Relaxed structures: NiAl6

Biaxial strain was applied to NiAl6 in the (0001) plane. Positive strain is tensile. The atoms and the rest of the lattice relaxed, so that the only stress is the imposed one.

NiAl6 (R-3m), -1.2% biaxial strain in the (0001) plane, relaxed in PBEsol (VASP):
{"group": "R-3m", "cell": {"a": 2.781, "c": 46.387}, "sites": [["Al", "6c", 0, 0, 0.0762], ["Al", "6c", 0, 0, 0.2066], ["Al", "6c", 0, 0, 0.359], ["Ni", "3b", 0, 0, 0.5]]}

NiAl6 (R-3m), -2.4% biaxial strain in the (0001) plane, relaxed in PBEsol (VASP):
{"group": "R-3m", "cell": {"a": 2.747, "c": 46.798}, "sites": [["Al", "6c", 0, 0, 0.0762], ["Al", "6c", 0, 0, 0.2066], ["Al", "6c", 0, 0, 0.359], ["Ni", "3b", 0, 0, 0.5]]}

NiAl6 (R-3m), -3.6% biaxial strain in the (0001) plane, relaxed in PBEsol (VASP):
{"group": "R-3m", "cell": {"a": 2.714, "c": 47.28}, "sites": [["Al", "6c", 0, 0, 0.0763], ["Al", "6c", 0, 0, 0.2066], ["Al", "6c", 0, 0, 0.3589], ["Ni", "3b", 0, 0, 0.5]]}

NiAl6 (R-3m), -3.6% biaxial strain in the (0001) plane, other dimensions held, relaxed in PBEsol (VASP):
{"group": "R-3m", "cell": {"a": 2.714, "c": 46.042}, "sites": [["Al", "6c", 0, 0, 0.0759], ["Al", "6c", 0, 0, 0.2071], ["Al", "6c", 0, 0, 0.3588], ["Ni", "3b", 0, 0, 0.5]]}
